Relaxed structures: Ga3AlN3As

The amount of C in Ga3AlN3As was varied, by putting it in place of one N atom (site 1 of 6) in cells of 48 and 16 atoms. In each cell the atoms and the lattice relaxed.

C substituting for N (site 1 of 6) in Ga3AlN3As (P3m1), 5.56% C, relaxed in PBEsol:
{"group": "P31m", "cell": {"a": 5.766, "c": 22.656}, "sites": [["Al", "3c", 0, 0.3332, 0.2404], ["Al", "3c", 0, 0.3359, 0.9644], ["As", "1a", 0, 0, 0.0224], ["As", "1a", 0, 0, 0.2987], ["As", "2b", "1/3", "2/3", 0.0238], ["As", "2b", "1/3", "2/3", 0.2988], ["C", "1a", 0, 0, 0.7672], ["Ga", "1a", 0, 0, 0.1304], ["Ga", "1a", 0, 0, 0.4087], ["Ga", "1a", 0, 0, 0.6324], ["Ga", "1a", 0, 0, 0.8525], ["Ga", "2b", "1/3", "2/3", 0.1312], ["Ga", "2b", "1/3", "2/3", 0.409], ["Ga", "2b", "1/3", "2/3", 0.6308], ["Ga", "2b", "1/3", "2/3", 0.8526], ["Ga", "3c", 0, 0.3303, 0.7425], ["Ga", "3c", 0, 0.3327, 0.5202], ["N", "1a", 0, 0, 0.5436], ["N", "2b", "1/3", "2/3", 0.5426], ["N", "2b", "1/3", "2/3", 0.7677], ["N", "3c", 0, 0.3329, 0.1572], ["N", "3c", 0, 0.333, 0.4317], ["N", "3c", 0, 0.3366, 0.6541], ["N", "3c", 0, 0.3384, 0.8832]]}

C substituting for N (site 1 of 6) in Ga3AlN3As (P3m1), 16.7% C, relaxed in PBEsol:
16
Lattice="3.3239 0 0 -1.662 -2.8786 0 0 0 -22.848" pbc="T T T"
Al 0 -1.919 -22.033
N 0 -1.919 -20.221
Ga 0 0 -19.458
C 0 0 -17.506
Ga 0 -1.919 -16.916
N 0 -1.919 -14.865
Ga 0 0 -14.405
N 0 0 -12.363
Ga 0 -1.919 -11.905
N 0 -1.919 -9.863
Ga 0 0 -9.399
As 0 0 -6.853
Al 0 -1.919 -5.5
N 0 -1.919 -3.618
Ga 0 0 -3.015
As 0 0 -0.576
